Crystal record: CuGaGe (P4/nmm)

CuGaGe was modelled from CuGaAl (P4/nmm) by replacing Al by Ge.

The DFT code relaxed the cell in r2SCAN, with the DFT code's soft PAW datasets, plane waves to 500 eV, Gaussian smearing of 0.1 eV. A copy was also relaxed with PBEsol.

Computing times, on virtual CPUs of a shared AMD EPYC server
Method | k-points | One run
r2SCAN | 9×9×6 | 40 s on 1 CPU
PBEsol | 9×9×6 | 26 s on 1 CPU
r2SCAN+SOC | 9×9×6 | 87 s on 1 CPU
HSE06 | 7×7×5 | 49 s on 4 CPUs
One run is the wall time to compute the 6-atom cell from scratch, at fixed geometry with those k-points, plus any analysis of its bands, orbitals and charges, which differs between methods.

The plasma energy is the unscreened one, from the bands' slopes on the Fermi surface, which was sampled on a fine grid of its own, and not on the k-mesh. It is not the plasmon's energy, which is shifted by transitions between bands. Among metals that have been measured, Drude fits to optical data mostly come within 10% of such values for simple and noble metals. They are up to about 40% lower for transition metals and their compounds, and lower still for strongly correlated ones. The mean over directions is a root mean square. The resistivity is only the part that phonons cause in a perfect, ordered crystal, by the Boltzmann equation with harmonic phonons and no thermal expansion. In tests, half of 74 compounds measured 1.1 to 2 times r2SCAN's value, or 1.2 to 2.1 times PBEsol's, in part from their defects. A quarter measured more, carbides often several times as much, and a few about a third less than was computed. The mean over directions is the inverse of the mean conductivity, and is near a polycrystal's value.

The crystal is tetragonal (P4/nmm). Its primitive cell in fractional coordinates:
a, b, c = 4.094, 4.094, 5.855 Å; α, β, γ = 90°, 90°, 90°
Ge 0 0 0.5
Ge 0.5 0.5 0.5
Cu 0.5 0 0.2508
Cu 0 0.5 0.7492
Ga 0 0 0
Ga 0.5 0.5 0

Property | r2SCAN | PBEsol
Formation energy (eV/atom) | 0.044 | −0.021
Volume per atom (Å³) | 16.35 | 16.23
Resistivity from phonons at 300 K (mean over directions), in μΩ cm | n/a | 14.24
Drude plasma energy (mean over directions), in eV | 7.47 | 7.47

It has no band gap in r2SCAN. It has none in HSE06 either.

At 0 K, r2SCAN finds an imaginary vibration in a supercell of 108 atoms, which may only come from too few k-points, though PBEsol finds no imaginary vibration in a supercell of 108 atoms. In r2SCAN it is unstable against its elements.